Relaxed structures: Fe3Ga

The amount of Pt in Fe3Ga was varied, by putting it in place of one Fe atom in cells of 24, 16 and 8 atoms. In each cell the atoms and the lattice relaxed.

Fe3Ga (P63/mmc), spin-polarized, relaxed in LDA (VASP):
{"group": "P6_3/mmc", "cell": {"a": 5.002, "c": 4.046}, "sites": [["Fe", "6h", 0.1605, 0.321, 0.75], ["Ga", "2c", "1/3", "2/3", 0.25]]}

Fe3Ga (P63/mmc), spin-polarized, relaxed in r2SCAN+rVV10 (our DFT code):
{"group": "P6_3/mmc", "cell": {"a": 5.14, "c": 4.208}, "sites": [["Fe", "6h", 0.1598, 0.3195, 0.75], ["Ga", "2c", "1/3", "2/3", 0.25]]}

Pt substituting for Fe in Fe3Ga (P63/mmc), 5.56% Pt, spin-polarized, relaxed in r2SCAN (our DFT code):
24
Lattice="-5.1565 0 -4.2477 2.5855 4.5325 -4.2567 2.5855 -4.5325 -4.2567" pbc="T T T"
Fe -1.247 -0.693 -9.611
Fe 1.247 -0.679 -9.605
Fe -0.002 1.483 -9.545
Fe -1.38 -3.87 -7.457
Ga 2.592 -1.53 -7.454
Fe -1.224 0.76 -7.451
Pt 0.008 -1.59 -7.444
Ga -2.575 -1.53 -7.435
Fe 3.926 0.713 -7.445
Fe 1.241 0.76 -7.437
Ga 0.008 3.033 -7.444
Fe -2.581 3.057 -7.447
Fe 2.587 -3.07 -5.32
Ga 0.006 -3.026 -5.289
Fe -3.914 -0.701 -5.335
Fe -1.23 -0.679 -5.283
Fe 1.264 -0.693 -5.278
Ga -2.574 1.507 -5.343
Fe 0.019 1.483 -5.343
Ga 2.587 1.534 -5.32
Fe 1.345 3.832 -5.296
Fe 0.012 -1.475 -3.184
Fe -1.188 0.662 -3.175
Fe 1.247 0.713 -3.196

Pt substituting for Fe in Fe3Ga (P63/mmc), 5.56% Pt, spin-polarized, relaxed in PBEsol (our DFT code):
24
Lattice="-5.111 0 -4.1456 2.5591 4.4555 -4.15 2.5591 -4.4555 -4.15" pbc="T T T"
Fe -1.248 -0.69 -9.373
Fe 1.249 -0.691 -9.372
Fe 0.002 1.435 -9.33
Fe -1.369 -3.788 -7.265
Ga -2.575 -1.486 -7.252
Pt 0.004 -1.527 -7.26
Ga 2.584 -1.486 -7.268
Fe 3.895 0.714 -7.26
Fe -1.235 0.772 -7.263
Fe 1.243 0.772 -7.256
Fe -2.547 3.016 -7.267
Ga 0.004 2.976 -7.26
Fe 2.56 -3.031 -5.187
Fe -3.88 -0.709 -5.19
Fe 0.007 1.435 -5.19
Ga -2.559 1.468 -5.224
Ga 2.56 1.501 -5.187
Fe 1.33 3.747 -5.179
Ga 0.009 -2.987 -5.146
Fe -1.24 -0.691 -5.148
Fe 1.256 -0.69 -5.146
Fe -0.004 -1.44 -3.103
Fe -1.181 0.668 -3.105
Fe 1.224 0.714 -3.114

Pt substituting for Fe in Fe3Ga (P63/mmc), 5.56% Pt, spin-polarized, relaxed in r2SCAN+rVV10 (our DFT code):
24
Lattice="-5.135 0 -4.2309 2.5757 4.513 -4.241 2.5757 -4.513 -4.241" pbc="T T T"
Fe -1.243 -0.692 -9.573
Fe 1.248 -0.68 -9.568
Fe 0 1.478 -9.511
Fe -1.372 -3.852 -7.428
Pt 0.01 -1.581 -7.416
Ga -2.566 -1.523 -7.406
Ga 2.585 -1.523 -7.426
Fe 3.91 0.711 -7.418
Fe -1.222 0.758 -7.422
Fe 1.241 0.758 -7.409
Fe -2.568 3.042 -7.418
Ga 0.01 3.019 -7.416
Fe 2.577 -3.053 -5.3
Ga 0.007 -3.013 -5.268
Fe -3.895 -0.699 -5.314
Fe -1.229 -0.68 -5.263
Fe 1.262 -0.692 -5.258
Ga -2.563 1.5 -5.322
Fe 0.019 1.478 -5.32
Ga 2.577 1.527 -5.3
Fe 1.339 3.814 -5.277
Fe 0.011 -1.471 -3.173
Fe -1.185 0.661 -3.162
Fe 1.244 0.711 -3.183

Pt substituting for Fe in Fe3Ga (P63/mmc), 5.56% Pt, spin-polarized, relaxed in HSE06 (our DFT code):
24
Lattice="-5.2028 0 -4.3158 2.5688 4.7368 -4.2764 2.5688 -4.7368 -4.2764" pbc="T T T"
Fe -1.312 -0.695 -9.693
Fe -0.109 1.643 -9.651
Fe 1.172 -0.623 -9.632
Fe -1.459 -4.108 -7.542
Pt -0.038 -1.747 -7.507
Ga -2.605 -1.615 -7.53
Ga 2.529 -1.615 -7.483
Fe -1.26 0.727 -7.548
Fe 1.184 0.727 -7.465
Fe 3.83 0.708 -7.472
Fe -2.647 3.083 -7.55
Ga -0.038 3.16 -7.507
Fe -3.953 -0.662 -5.438
Fe -1.248 -0.623 -5.381
Ga -2.596 1.596 -5.399
Fe 0.033 1.643 -5.362
Ga -0.049 -3.141 -5.338
Fe 2.563 -3.123 -5.349
Fe 1.236 -0.695 -5.32
Ga 2.563 1.603 -5.349
Fe 1.309 4.075 -5.299
Fe 0.002 -1.654 -3.187
Fe -1.186 0.628 -3.195
Fe 1.296 0.708 -3.226

Pt substituting for Fe in Fe3Ga (P63/mmc), 5.56% Pt, spin-polarized, relaxed in HISS (our DFT code):
24
Lattice="-5.1995 0 -4.3359 2.6517 4.7308 -4.3992 2.6517 -4.7308 -4.3992" pbc="T T T"
Fe 1.261 -0.642 -9.864
Fe -1.271 -0.753 -9.834
Fe 0.036 1.634 -9.817
Fe -1.312 -4.051 -7.656
Pt 0.061 -1.732 -7.662
Ga 2.639 -1.622 -7.711
Fe -1.193 0.745 -7.684
Fe 4.034 0.693 -7.691
Fe -2.574 3.094 -7.657
Ga 0.061 3.146 -7.662
Ga -2.517 -1.622 -7.612
Fe 1.314 0.745 -7.64
Ga 0.022 -3.115 -5.457
Fe 2.66 -3.071 -5.494
Fe 1.392 -0.753 -5.489
Fe -1.14 -0.642 -5.46
Ga -2.552 1.616 -5.467
Fe 0.085 1.634 -5.506
Ga 2.66 1.591 -5.494
Fe 1.367 4.049 -5.487
Fe -3.897 -0.682 -5.437
Fe 0.043 -1.636 -3.268
Fe -1.219 0.68 -3.268
Fe 1.286 0.693 -3.297

Pt substituting for Fe in Fe3Ga (P63/mmc), 8.33% Pt, spin-polarized, relaxed in r2SCAN (our DFT code):
16
Lattice="5.1863 0 0 -2.5931 4.5497 0 0 0 8.5105" pbc="T T T"
Fe 1.213 0.705 1.064
Fe 3.973 0.705 1.064
Pt 2.593 2.942 1.064
Ga 0 3.014 1.064
Fe 0 1.468 3.206
Ga 2.593 1.518 3.234
Fe -1.334 3.858 3.225
Fe 1.334 3.858 3.225
Fe 1.234 0.739 5.319
Fe 3.952 0.739 5.319
Ga 0 3.037 5.319
Fe 2.593 3.111 5.319
Fe 0 1.468 7.432
Ga 2.593 1.518 7.404
Fe -1.334 3.858 7.413
Fe 1.334 3.858 7.413

Pt substituting for Fe in Fe3Ga (P63/mmc), 8.33% Pt, spin-polarized, relaxed in PBEsol (our DFT code):
16
Lattice="5.1357 0 0 -2.5678 4.4791 0 0 0 8.3111" pbc="T T T"
Fe 1.197 0.713 1.039
Fe 3.938 0.713 1.039
Pt 2.568 2.912 1.039
Ga 0 2.991 1.039
Fe 0 1.439 3.126
Ga 2.568 1.48 3.172
Fe -1.316 3.786 3.152
Fe 1.316 3.786 3.152
Fe 1.213 0.731 5.194
Fe 3.923 0.731 5.194
Ga 0 2.994 5.194
Fe 2.568 3.069 5.194
Ga 2.568 1.48 7.217
Fe -1.316 3.786 7.237
Fe 1.316 3.786 7.237
Fe 0 1.439 7.263

Pt substituting for Fe in Fe3Ga (P63/mmc), 8.33% Pt, spin-polarized, relaxed in r2SCAN+rVV10 (our DFT code):
16
Lattice="5.167 0 0 -2.5835 4.5289 0 0 0 8.4798" pbc="T T T"
Fe 1.211 0.703 1.06
Fe 3.956 0.703 1.06
Pt 2.583 2.93 1.06
Ga 0 3.001 1.06
Fe 0 1.464 3.194
Ga 2.583 1.51 3.223
Fe -1.327 3.837 3.213
Fe 1.327 3.837 3.213
Fe 1.231 0.737 5.3
Fe 3.936 0.737 5.3
Ga 0 3.024 5.3
Fe 2.583 3.096 5.3
Fe 0 1.464 7.406
Ga 2.583 1.51 7.377
Fe -1.327 3.837 7.387
Fe 1.327 3.837 7.387

Pt substituting for Fe in Fe3Ga (P63/mmc), 8.33% Pt, spin-polarized, relaxed in HSE06 (our DFT code):
16
Lattice="5.2013 0 0 -2.6006 4.7361 0 0 0 8.6202" pbc="T T T"
Fe 1.231 0.666 1.078
Fe 3.971 0.666 1.078
Pt 2.601 3.005 1.078
Ga 0 3.09 1.078
Fe 0 1.617 3.293
Ga 2.601 1.599 3.257
Fe -1.342 4.066 3.259
Fe 1.342 4.066 3.259
Fe 1.244 0.727 5.388
Fe 3.958 0.727 5.388
Fe 2.601 3.137 5.388
Ga 0 3.174 5.388
Fe 0 1.617 7.482
Ga 2.601 1.599 7.518
Fe -1.342 4.066 7.516
Fe 1.342 4.066 7.516

Pt substituting for Fe in Fe3Ga (P63/mmc), 8.33% Pt, spin-polarized, relaxed in HISS (our DFT code):
16
Lattice="5.282 0 0 -2.641 4.7112 0 0 0 8.8032" pbc="T T T"
Fe 1.267 0.629 1.1
Fe 4.015 0.629 1.1
Pt 2.641 2.942 1.1
Ga 0 3.036 1.1
Ga 2.641 1.596 3.325
Fe -1.348 4 3.299
Fe 1.348 4 3.299
Fe 0 1.636 3.443
Fe 1.282 0.815 5.502
Fe 4 0.815 5.502
Ga 0 3.199 5.502
Fe 2.641 3.159 5.502
Fe 0 1.636 7.561
Ga 2.641 1.596 7.679
Fe -1.348 4 7.705
Fe 1.348 4 7.705

Pt substituting for Fe in Fe3Ga (P63/mmc), 16.7% Pt, spin-polarized, relaxed in r2SCAN (our DFT code):
8
Lattice="0 0 4.2643 5.1989 0 0 -2.5994 4.6442 0" pbc="T T T"
Fe 1.2 0.715 1.066
Fe 3.999 0.715 1.066
Pt 2.599 2.989 1.066
Ga 0 3.084 1.066
Fe 0 1.529 3.198
Ga 2.599 1.552 3.198
Fe -1.308 3.996 3.198
Fe 1.308 3.996 3.198

Pt substituting for Fe in Fe3Ga (P63/mmc), 16.7% Pt, spin-polarized, relaxed in PBEsol (our DFT code):
8
Lattice="0 0 4.1832 5.1546 0 0 -2.5773 4.5568 0" pbc="T T T"
Fe 1.19 0.725 1.046
Fe 3.965 0.725 1.046
Ga 0 3.04 1.046
Pt 2.577 2.96 1.046
Fe 0 1.478 3.137
Ga 2.577 1.502 3.137
Fe -1.285 3.899 3.137
Fe 1.285 3.899 3.137

Pt substituting for Fe in Fe3Ga (P63/mmc), 16.7% Pt, spin-polarized, relaxed in LDA (VASP):
8
Lattice="0 0 4.1272 5.091 0 0 -2.5455 4.5114 0" pbc="T T T"
Fe 1.172 0.72 1.032
Fe 3.919 0.72 1.032
Pt 2.546 2.929 1.032
Ga 0 3.016 1.032
Fe 0 1.463 3.095
Ga 2.546 1.478 3.095
Fe -1.261 3.86 3.095
Fe 1.261 3.86 3.095

Pt substituting for Fe in Fe3Ga (P63/mmc), 16.7% Pt, spin-polarized, relaxed in r2SCAN+rVV10 (our DFT code):
8
Lattice="0 0 4.2495 5.1801 0 0 -2.59 4.6217 0" pbc="T T T"
Fe 1.198 0.713 1.062
Fe 3.982 0.713 1.062
Pt 2.59 2.976 1.062
Ga 0 3.07 1.062
Fe 0 1.525 3.187
Ga 2.59 1.544 3.187
Fe -1.302 3.972 3.187
Fe 1.302 3.972 3.187

Pt substituting for Fe in Fe3Ga (P63/mmc), 16.7% Pt, spin-polarized, relaxed in HSE06 (our DFT code):
8
Lattice="0 0 4.2651 5.2119 0 0 -2.6059 4.8461 0" pbc="T T T"
Fe 1.201 0.726 1.066
Fe 4.01 0.726 1.066
Pt 2.606 3.095 1.066
Ga 0 3.201 1.066
Fe 0 1.624 3.199
Ga 2.606 1.617 3.199
Fe -1.324 4.198 3.199
Fe 1.324 4.198 3.199
